Relaxed structures: Cs2TlBiBr6

The Tl and Bi atoms of Cs2TlBiBr6 were arranged in different patterns on the sites that they share. All patterns used one cell of 20 atoms with 4 of these sites, and the atoms and the lattice relaxed.

Cs2TlBiBr6 (I4/mmm), relaxed in PBE (VASP):
{"group": "I4/mmm", "cell": {"a": 8.551, "c": 12.099}, "sites": [["Bi", "2a", 0, 0, 0], ["Br", "4e", 0, 0, 0.2377], ["Br", "8h", 0.2378, 0.2378, 0], ["Cs", "4d", 0, 0.5, 0.25], ["Tl", "2b", 0, 0, 0.5]]}

Cs2TlBiBr6 (P4/mmm), P4/mmm order with 67% unlike pairs, relaxed in PBE (VASP):
{"group": "P4/mmm", "cell": {"a": 8.57, "c": 6.016}, "sites": [["Bi", "1c", 0.5, 0.5, 0], ["Br", "1b", 0, 0, 0.5], ["Br", "1d", 0.5, 0.5, 0.5], ["Br", "4j", 0.265, 0.265, 0], ["Cs", "2e", 0, 0.5, 0.5], ["Tl", "1a", 0, 0, 0]]}

Cs2TlBiBr6 (P4/mmm), P4/mmm order with 33% unlike pairs, relaxed in PBE (VASP):
{"group": "P4/mmm", "cell": {"a": 5.985, "c": 12.186}, "sites": [["Bi", "1c", 0.5, 0.5, 0], ["Br", "2e", 0, 0.5, 0.5], ["Br", "2f", 0, 0.5, 0], ["Br", "2h", 0.5, 0.5, 0.2332], ["Cs", "2g", 0, 0, 0.2944], ["Tl", "1d", 0.5, 0.5, 0.5]]}
